Relaxed structures: In8Ge3

Biaxial strain was applied to In8Ge3 in the (001) plane. Positive strain is tensile. The atoms and the rest of the lattice relaxed, so that the only stress is the imposed one.

In8Ge3 (C2/m), unstable to distortion according to a learned potential, relaxed in PBEsol (VASP):
{"group": "C2/m", "cell": {"a": 9.89, "b": 4.71, "c": 11.55, "beta": 105.61}, "sites": [["Ge", "2a", 0, 0, 0], ["Ge", "4i", 0.0871, 0, 0.6199], ["In", "4i", 0.0434, 0.5, 0.821], ["In", "4i", 0.134, 0.5, 0.4511], ["In", "4i", 0.1829, 0, 0.2712], ["In", "4i", 0.234, 0.5, 0.0942]]}

In8Ge3 (C2/m), unstable to distortion according to a learned potential, relaxed in r2SCAN (GPAW):
{"group": "C2/m", "cell": {"a": 9.944, "b": 4.743, "c": 11.663, "beta": 105.48}, "sites": [["Ge", "2a", 0, 0, 0], ["Ge", "4i", 0.0869, 0, 0.6121], ["In", "4i", 0.036, 0.5, 0.824], ["In", "4i", 0.1331, 0.5, 0.4467], ["In", "4i", 0.1912, 0, 0.2702], ["In", "4i", 0.2415, 0.5, 0.095]]}

In8Ge3 (C2/m), +1.2% biaxial strain in the (001) plane, relaxed in PBEsol (VASP):
{"group": "C2/m", "cell": {"a": 10.007, "b": 4.765, "c": 11.416, "beta": 105.39}, "sites": [["Ge", "2a", 0, 0, 0], ["Ge", "4i", 0.087, 0, 0.62], ["In", "4i", 0.0431, 0.5, 0.8221], ["In", "4i", 0.1344, 0.5, 0.4518], ["In", "4i", 0.1814, 0, 0.2697], ["In", "4i", 0.2368, 0.5, 0.096]]}

In8Ge3 (C2/m), +2.4% biaxial strain in the (001) plane, relaxed in PBEsol (VASP):
{"group": "C2/m", "cell": {"a": 10.14, "b": 4.821, "c": 10.85, "beta": 100.72}, "sites": [["Ge", "2a", 0, 0, 0], ["Ge", "4i", 0.0865, 0, 0.6184], ["In", "4i", 0.0485, 0.5, 0.8168], ["In", "4i", 0.1385, 0.5, 0.4576], ["In", "4i", 0.1688, 0, 0.2656], ["In", "4i", 0.2374, 0.5, 0.0961]]}

In8Ge3 (C2/m), +3.6% biaxial strain in the (001) plane, relaxed in PBEsol (VASP):
{"group": "C2/m", "cell": {"a": 10.273, "b": 4.878, "c": 10.411, "beta": 99.02}, "sites": [["Ge", "2a", 0, 0, 0], ["Ge", "4i", 0.0839, 0, 0.616], ["In", "4i", 0.0486, 0.5, 0.816], ["In", "4i", 0.1421, 0.5, 0.4602], ["In", "4i", 0.1634, 0, 0.264], ["In", "4i", 0.242, 0.5, 0.0999]]}

In8Ge3 (C2/m), +3.6% biaxial strain in the (001) plane, other dimensions held, relaxed in PBEsol (VASP):
{"group": "C2/m", "cell": {"a": 10.245, "b": 4.878, "c": 11.58, "beta": 106.12}, "sites": [["Ge", "2a", 0, 0, 0], ["Ge", "4i", 0.0887, 0, 0.6151], ["In", "4i", 0.0377, 0.5, 0.8283], ["In", "4i", 0.1322, 0.5, 0.4479], ["In", "4i", 0.1872, 0, 0.2685], ["In", "4i", 0.2451, 0.5, 0.0991]]}
